Y3In3Al2N8 (Cm)

The starting structure is that of Y3ScN4 (R-3m), with half of the Y replaced by In and Sc replaced by Al in one ordered arrangement.

The geometry is from LDA (VASP, 520 eV cutoff) under symmetry constraints. Single-point runs followed with the hybrid HSE06@PBE (GPAW). Values from the machine-learned potential SevenNet-0+D3(BJ) follow a separate relaxation.

Computing times, on virtual CPUs of a shared server
Method | k-points | One run
LDA (VASP) | 8×5×8 | not given
r2SCAN (VASP) | 8×5×8 | not given
HSE06@PBE (GPAW) | 5×3×5 | 50 min on 8 CPUs
SevenNet-0+D3(BJ) | n/a | under 1 s on 1 CPU
One run is the wall time to compute the 16-atom cell from scratch, at fixed geometry with those k-points, plus any analysis of its bands, orbitals and charges, which differs between methods.

The crystal is monoclinic (Cm). Its primitive cell in fractional coordinates:
a, b, c = 3.242, 5.614, 10.657 Å; α, β, γ = 95.27°, 98.75°, 90°
N 0.5518 0.1759 0.1036
N 0.1826 0.062 0.3652
N 0.9489 0.3315 0.8978
N 0.3141 0.4375 0.6282
N 0.0533 0.6855 0.1067
N 0.6822 0.5602 0.3643
N 0.4493 0.8068 0.8986
N 0.815 0.9452 0.63
Al 0.0043 0.9856 0.0086
Al 0.4988 0.5087 0.9976
Y 0.386 0.1299 0.7721
Y 0.7488 0.2497 0.4976
Y 0.2482 0.7498 0.4964
In 0.1183 0.372 0.2366
In 0.878 0.6272 0.756
In 0.6204 0.8726 0.2408

At 0 K, SevenNet-0+D3(BJ) finds no imaginary vibration in a supercell of 32 atoms.

Band gap (eV): LDA gives 1.40, HSE06@PBE gives 2.65
Formation energy (eV/atom): LDA gives −1.063, SevenNet-0+D3(BJ) gives −0.893
Volume per atom (Å³): LDA gives 11.93, SevenNet-0+D3(BJ) gives 12.33
Bulk modulus (GPa): SevenNet-0+D3(BJ) gives 166

In LDA the gap is indirect; the valence edge is mainly N p; the conduction edge is mainly Y d.